Relaxed structures: Rb4AuI2Cl

The I and Au atoms of Rb4AuI2Cl were arranged in different patterns on the sites that they share. All patterns used one cell of 16 atoms with 6 of these sites, and the atoms and the lattice relaxed.

Rb4AuI2Cl (P2/m), relaxed in HSE06 (VASP):
{"group": "P2/m", "cell": {"a": 8.794, "b": 5.059, "c": 8.795, "beta": 109.31}, "sites": [["Au", "1a", 0, 0, 0], ["Cl", "1f", 0, 0.5, 0.5], ["I", "1e", 0.5, 0.5, 0], ["I", "1g", 0.5, 0, 0.5], ["Rb", "2m", 0.2288, 0, 0.7353], ["Rb", "2n", 0.2334, 0.5, 0.2532]]}

Rb4AuI2Cl (P2/m), relaxed in PBEsol (VASP):
{"group": "P2/m", "cell": {"a": 8.584, "b": 4.937, "c": 8.589, "beta": 109.29}, "sites": [["Au", "1a", 0, 0, 0], ["Cl", "1f", 0, 0.5, 0.5], ["I", "1e", 0.5, 0.5, 0], ["I", "1g", 0.5, 0, 0.5], ["Rb", "2m", 0.2263, 0, 0.7358], ["Rb", "2n", 0.2302, 0.5, 0.2506]]}

Rb4AuI2Cl (Cmmm), relaxed in HSE06 (VASP):
{"group": "Cmmm", "cell": {"a": 10.237, "b": 14.435, "c": 5.091}, "sites": [["Au", "2c", 0, 0.5, 0.5], ["Cl", "2d", 0, 0, 0.5], ["I", "4e", 0.25, 0.25, 0], ["Rb", "4g", 0.2378, 0, 0], ["Rb", "4j", 0, 0.2418, 0.5]]}

Rb4AuI2Cl (Cmmm), relaxed in PBEsol (VASP):
{"group": "Cmmm", "cell": {"a": 10.016, "b": 14.115, "c": 4.973}, "sites": [["Au", "2c", 0, 0.5, 0.5], ["Cl", "2d", 0, 0, 0.5], ["I", "4e", 0.25, 0.25, 0], ["Rb", "4g", 0.2397, 0, 0], ["Rb", "4j", 0, 0.2428, 0.5]]}

Rb4AuI2Cl (Cmmm), relaxed in r2SCAN (VASP):
{"group": "Cmmm", "cell": {"a": 10.139, "b": 14.296, "c": 5.042}, "sites": [["Au", "2c", 0, 0.5, 0.5], ["Cl", "2d", 0, 0, 0.5], ["I", "4e", 0.25, 0.25, 0], ["Rb", "4g", 0.2396, 0, 0], ["Rb", "4j", 0, 0.243, 0.5]]}

Rb4AuI2Cl (Imma), relaxed in PBEsol (VASP):
{"group": "Imma", "cell": {"a": 9.898, "b": 14.041, "c": 9.962}, "sites": [["Au", "4a", 0, 0, 0], ["Cl", "4c", 0.25, 0.25, 0.25], ["I", "4b", 0, 0, 0.5], ["I", "4d", 0.25, 0.25, 0.75], ["Rb", "4e", 0, 0.25, 0.0179], ["Rb", "4e", 0, 0.25, 0.4802], ["Rb", "8g", 0.25, 0.0102, 0.25]]}

Rb4AuI2Cl (Imma), relaxed in r2SCAN (VASP):
{"group": "Imma", "cell": {"a": 10.042, "b": 14.224, "c": 10.077}, "sites": [["Au", "4a", 0, 0, 0], ["Cl", "4d", 0.25, 0.25, 0.75], ["I", "4b", 0, 0, 0.5], ["I", "4c", 0.25, 0.25, 0.25], ["Rb", "4e", 0, 0.25, 0.5199], ["Rb", "4e", 0, 0.25, 0.9816], ["Rb", "8g", 0.25, 0.0104, 0.75]]}

Rb4AuI2Cl (P-1), relaxed in PBEsol (VASP):
{"group": "P-1", "cell": {"a": 9.91, "b": 9.942, "c": 9.945, "alpha": 60.23, "beta": 60.11, "gamma": 60.11}, "sites": [["Au", "1d", 0.5, 0, 0], ["Au", "1e", 0.5, 0.5, 0], ["Cl", "1b", 0, 0, 0.5], ["Cl", "1f", 0.5, 0, 0.5], ["I", "1a", 0, 0, 0], ["I", "1c", 0, 0.5, 0], ["I", "1g", 0, 0.5, 0.5], ["I", "1h", 0.5, 0.5, 0.5], ["Rb", "2i", 0.2482, 0.7615, 0.2518], ["Rb", "2i", 0.2541, 0.765, 0.735], ["Rb", "2i", 0.2583, 0.2314, 0.2597], ["Rb", "2i", 0.2655, 0.2345, 0.7444]]}
